Relaxed structures: La3Pt3P2

Films of La3Pt3P2 were cut with (001), (010) or (110) faces. Each has the bulk's composition, and bare surfaces. Indices refer to the conventional cell of the ordered crystal (Cmcm). The in-plane lattice was held at the bulk's, and all atoms relaxed.

La3Pt3P2 (Cmcm), relaxed in PBEsol:
{"group": "Cmcm", "cell": {"a": 4.162, "b": 10.963, "c": 15.366}, "sites": [["La", "4c", 0, 0.0821, 0.75], ["La", "8f", 0, 0.3708, 0.5893], ["P", "8f", 0, 0.3335, 0.1141], ["Pt", "4c", 0, 0.2052, 0.25], ["Pt", "8f", 0, 0.0878, 0.5598]]}

The (001) surface of La3Pt3P2 (Cmcm), 7.7 Å film, relaxed in r2SCAN:
8
Lattice="5.9563 0.0353 0 -1.4766 3.8904 0 0 0 18.8453" pbc="T T F"
Pt 3.628 3.602 6.568
P 3.597 1.365 6.89
La 0.619 2.46 7.135
Pt 1.944 0.738 9.423
La 3.44 3.531 9.423
La 0.619 2.46 11.71
P 3.597 1.365 11.955
Pt 3.628 3.602 12.277

The (001) surface of La3Pt3P2 (Cmcm), 7.7 Å film, relaxed in PBEsol:
8
Lattice="5.8631 -0.0002 0 -1.4767 3.8907 0 0 0 18.8453" pbc="T T F"
Pt 3.52 3.562 6.606
P 3.486 1.323 7.031
La 0.584 2.447 7.185
Pt 2.017 0.765 9.423
La 3.433 3.529 9.423
La 0.584 2.447 11.66
P 3.486 1.323 11.815
Pt 3.52 3.562 12.239

The (010) surface of La3Pt3P2 (Cmcm), 11.0 Å film, relaxed in r2SCAN:
32
Lattice="15.6237 0 0 0 4.1612 0 0 0 22.1638" pbc="T T F"
P 9.411 2.081 6.617
P 14.024 2.081 6.617
Pt 8.578 0 6.665
La 11.718 0 6.698
Pt 14.858 0 6.665
La 1.622 2.081 7.049
La 6.19 2.081 7.049
Pt 3.906 0 7.843
Pt 11.718 2.081 8.959
P 1.836 0 9.346
P 5.976 0 9.346
La 9.113 0 9.564
La 14.322 0 9.564
Pt 0.934 2.081 10.123
Pt 6.878 2.081 10.123
La 3.906 2.081 10.294
La 11.718 2.081 11.87
Pt 8.745 2.081 12.041
Pt 14.69 2.081 12.041
La 1.302 0 12.599
La 6.51 0 12.599
P 9.648 0 12.818
P 13.787 0 12.818
Pt 3.906 2.081 13.205
Pt 11.718 0 14.321
La 9.434 2.081 15.115
La 14.002 2.081 15.115
Pt 0.766 0 15.499
La 3.906 0 15.466
Pt 7.046 0 15.499
P 1.599 2.081 15.547
P 6.212 2.081 15.547

The (010) surface of La3Pt3P2 (Cmcm), 11.0 Å film, relaxed in PBEsol:
32
Lattice="15.3666 0 0 0 4.1615 0 0 0 22.1638" pbc="T T F"
La 11.525 0 6.702
Pt 8.428 0 6.782
Pt 14.622 0 6.782
P 9.318 2.081 6.801
P 13.732 2.081 6.801
La 1.561 2.081 7.095
La 6.123 2.081 7.095
Pt 3.842 0 7.923
Pt 11.525 2.081 8.916
P 1.775 0 9.315
P 5.908 0 9.315
La 9.007 0 9.614
La 14.042 0 9.614
Pt 0.919 2.081 10.123
Pt 6.764 2.081 10.123
La 3.842 2.081 10.289
La 11.525 2.081 11.875
Pt 8.603 2.081 12.041
Pt 14.447 2.081 12.041
La 1.324 0 12.55
La 6.359 0 12.55
P 9.459 0 12.849
P 13.591 0 12.849
Pt 3.842 2.081 13.248
Pt 11.525 0 14.241
La 9.244 2.081 15.069
La 13.806 2.081 15.069
Pt 0.745 0 15.382
Pt 6.938 0 15.382
P 1.634 2.081 15.363
P 6.049 2.081 15.363
La 3.842 0 15.461

The (110) surface of La3Pt3P2 (Cmcm), 7.8 Å film, relaxed in r2SCAN:
32
Lattice="15.6237 0 0 0 5.9563 0 0 0 20.1423" pbc="T T F"
La 11.718 0.929 6.352
Pt 8.942 0.778 6.565
Pt 14.494 0.778 6.565
Pt 3.906 3.998 7.376
P 1.621 3.698 7.548
P 6.191 3.698 7.548
La 8.996 3.809 7.573
La 14.439 3.809 7.573
La 1.435 0.629 8.462
La 6.376 0.629 8.462
P 9.583 1.138 8.813
P 13.853 1.138 8.813
Pt 11.718 2.135 9.112
Pt 0.957 3.476 9.937
Pt 6.855 3.476 9.937
La 3.906 3.802 10.045
La 11.718 5.11 10.098
Pt 8.768 5.436 10.205
Pt 14.667 5.436 10.205
Pt 3.906 0.821 11.031
P 1.771 1.818 11.33
P 6.041 1.818 11.33
La 9.247 2.327 11.681
La 14.188 2.327 11.681
La 1.185 5.104 12.569
La 6.627 5.104 12.569
P 9.433 5.214 12.594
P 14.002 5.214 12.594
Pt 11.718 4.914 12.766
Pt 1.13 2.179 13.577
Pt 6.682 2.179 13.577
La 3.906 2.027 13.79

The (110) surface of La3Pt3P2 (Cmcm), 7.8 Å film, relaxed in PBEsol:
32
Lattice="15.3666 0 0 0 5.8631 0 0 0 20.1423" pbc="T T F"
La 11.525 0.904 6.436
Pt 8.753 0.791 6.598
Pt 14.297 0.791 6.598
Pt 3.842 3.947 7.355
P 1.572 3.625 7.517
P 6.112 3.625 7.517
La 8.9 3.77 7.607
La 14.15 3.77 7.607
La 1.419 0.61 8.465
La 6.264 0.61 8.465
P 9.406 1.121 8.838
P 13.644 1.121 8.838
Pt 11.525 2.151 9.126
Pt 0.929 3.419 9.877
Pt 6.755 3.419 9.877
La 3.842 3.714 10.014
La 11.525 5.059 10.129
Pt 8.612 5.354 10.265
Pt 14.438 5.354 10.265
Pt 3.842 0.759 11.016
P 1.723 1.789 11.304
P 5.961 1.789 11.304
La 9.102 2.3 11.677
La 13.948 2.3 11.677
La 1.217 5.003 12.535
La 6.466 5.003 12.535
P 9.255 5.148 12.625
P 13.795 5.148 12.625
Pt 11.525 4.826 12.787
Pt 1.069 2.119 13.544
Pt 6.614 2.119 13.544
La 3.842 2.006 13.706
